Computed properties of In3Al3P3SbAs2 (Pm)

In3Al3P3SbAs2 was derived from InAlPAs (Pmm2; itself made from InP by substitution) by replacing 33.3% of the As by Sb in an ordered pattern.

We optimised the atoms and lattice with plane-wave PBE in our DFT code, keeping the symmetry. We then ran the hybrid HSEsol (VASP) on the result. For comparison we relaxed it with the machine-learned potential PET-OMat-S.

Computing times, on virtual CPUs of a shared Intel Xeon (Granite Rapids) server
Method | k-points | One run
PBE (our DFT code) | 7×3×5 | 3.3 min on 1 CPU
r2SCAN (our DFT code) | 7×3×5 | 2.7 min on 1 CPU
HSEsol (VASP) | 4×1×3 | not given
PET-OMat-S | n/a | under 1 s on 1 CPU
One run is the wall time to compute the 12-atom cell from scratch, at fixed geometry with those k-points, plus any analysis of its bands, orbitals and charges, which differs between methods.

The formation energy's elemental references include orthorhombic P.

Band gap (eV): PBE gives 0.00, HSEsol gives 0.58
Formation energy (eV/atom): PBE gives −0.329, PET-OMat-S gives −0.323
Volume per atom (Å³): PBE gives 25.74, PET-OMat-S gives 25.71
Bulk modulus (GPa): PBE gives 59, PET-OMat-S gives 58

It has no band gap in PBE.

At 0 K, PBE finds no imaginary vibration at the zone centre. Its PBE energy of mixing from InAlPAs and InAlPSb in the Pmm2 structure is +6 meV/atom.

The crystal is monoclinic (Pm). Its primitive cell in extended XYZ format, in Å:
12
Lattice="4.1568 0 0 0 12.7047 -0.011 0 -0.0051 5.8487" pbc="T T T"
Al 0 12.663 0.016
Al 2.078 1.74 2.988
Al 2.078 10.822 2.963
P 2.078 12.646 1.374
P 0 1.771 4.291
P 0 10.83 4.286
Sb 2.078 4.01 1.598
As 0 6.416 4.494
As 2.078 8.779 1.578
In 0 3.996 5.623
In 2.078 6.5 2.911
In 0 8.726 5.818